Relaxed structures: MgSnO3

In MgSnO3, one Mg atom in 8 was replaced by Cd or In. All runs used one cell of 40 atoms, in which the atoms and the lattice relaxed.

Cd substituting for Mg in MgSnO3 (R-3), 1 in 8, relaxed in PBEsol (VASP):
{"group": "R3", "cell": {"a": 10.627, "c": 14.188}, "sites": [["Cd", "3a", 0, 0, 0.3667], ["Mg", "3a", 0, 0, 0.6439], ["Mg", "9b", 0.003, 0.5024, 0.6431], ["Mg", "9b", 0.1665, 0.8329, 0.6915], ["O", "9b", 0.0029, 0.6505, 0.2501], ["O", "9b", 0.0148, 0.1829, 0.5802], ["O", "9b", 0.0179, 0.8376, 0.0838], ["O", "9b", 0.0195, 0.3388, 0.0832], ["O", "9b", 0.1483, 0.6818, 0.0837], ["O", "9b", 0.1492, 0.1481, 0.7519], ["O", "9b", 0.1558, 0.0026, 0.2441], ["O", "9b", 0.1704, 0.4852, 0.5833], ["Sn", "3a", 0, 0, 0.1474], ["Sn", "3a", 0, 0, 0.853], ["Sn", "9b", 0.0013, 0.5014, 0.8525], ["Sn", "9b", 0.1677, 0.3368, 0.4823]]}

In substituting for Mg in MgSnO3 (R-3), 1 in 8, relaxed in PBEsol (VASP):
{"group": "R3", "cell": {"a": 10.658, "c": 14.177}, "sites": [["In", "3a", 0, 0, 0.359], ["Mg", "3a", 0, 0, 0.6442], ["Mg", "9b", 0.0017, 0.5007, 0.3576], ["Mg", "9b", 0.006, 0.5042, 0.643], ["O", "9b", 0.0027, 0.6504, 0.2493], ["O", "9b", 0.0159, 0.1838, 0.5814], ["O", "9b", 0.0183, 0.8343, 0.0837], ["O", "9b", 0.0194, 0.3367, 0.0843], ["O", "9b", 0.1495, 0.1481, 0.7517], ["O", "9b", 0.1522, 0.0035, 0.2466], ["O", "9b", 0.157, 0.6814, 0.0832], ["O", "9b", 0.1706, 0.485, 0.5839], ["Sn", "3a", 0, 0, 0.141], ["Sn", "3a", 0, 0, 0.8533], ["Sn", "9b", 0.001, 0.5005, 0.8544], ["Sn", "9b", 0.1672, 0.3368, 0.4818]]}
